Trigonal SrGa2Ge2 from first principles

This crystal was built from SrSn2Ge2 (P-3m1) by replacing Sn by Ga.

Method
The geometry is from r2SCAN (our DFT code, 500 eV cutoff) under symmetry constraints. Values from the hybrid HSE06 (our DFT code) follow a separate relaxation.

Computing times, on virtual CPUs of a shared AMD EPYC server
Method | k-points | One run
r2SCAN (our DFT code) | 10×10×6 | 42 s on 1 CPU
r2SCAN+D3(BJ) (GPAW) | 10×10×6 | not given
HSE06 (our DFT code) | 8×8×5 | 44 s on 4 CPUs
HSE12 (our DFT code) | 8×8×5 | 36 s on 4 CPUs
One run is the wall time to compute the 5-atom cell from scratch, at fixed geometry with those k-points, plus any analysis of its bands, orbitals and charges, which differs between methods.

The plasma energy is the unscreened one, from the bands' slopes on the Fermi surface, which was sampled on a fine grid of its own, and not on the k-mesh. It is not the plasmon's energy, which is shifted by transitions between bands. Among metals that have been measured, Drude fits to optical data mostly come within 10% of such values for simple and noble metals. They are up to about 40% lower for transition metals and their compounds, and lower still for strongly correlated ones. The mean over directions is a root mean square. The product ρλ of resistivity and mean free path follows from the Fermi surface alone, which was sampled on a fine grid of its own, and not on the k-mesh. It assumes one mean free path λ for all electrons, and gives neither ρ nor λ by itself. The smaller it is, the less resistivity a thin film's or wire's surfaces add. As a guide to real films it is rough: among metals that have been measured, fits to resistivity against thickness match it for some, and are larger for most, at times tenfold. The mean over directions is a harmonic one, and can be far from the value in any one direction: here the values in the basal plane and along c differ by a factor of up to 1.7. HSE06 tends to make a metal's bands too wide and its moments too large, so a GGA is often nearer to measurement.

Structure
The crystal is trigonal (P-3m1). Its primitive cell in POSCAR format:
SrGa2Ge2
1.0
4.2348 0 0
-2.1174 3.6675 0
0 0 7.4678
Ge Sr Ga
2 1 2
Direct
0.3333 0.6667 0.7262
0.6667 0.3333 0.2738
0 0 0
0.3333 0.6667 0.3656
0.6667 0.3333 0.6344

Properties
Property | r2SCAN | HSE06
Formation energy (eV/atom) | −0.394 | −0.356
Volume per atom (Å³) | 23.20 | 23.41
Drude plasma energy (mean over directions), in eV | 2.45 | n/a
Resistivity times mean free path, ρλ (mean over directions), in 10⁻¹⁶ Ω m² | 53.5 | n/a

It has no band gap in r2SCAN, and the states at the Fermi level are mainly Ge p, Ga s and Ga p. It has none in HSE06 or HSE12 either. PBEsol in our DFT code disagrees on the resistivity times mean free path, ρλ (mean over directions), giving 38.2 × 10⁻¹⁶ Ω m².

Stability
At 0 K, PBEsol in our DFT code finds it unstable against strain, though local-orbital WC in the program SIESTA finds no imaginary vibration at the zone centre.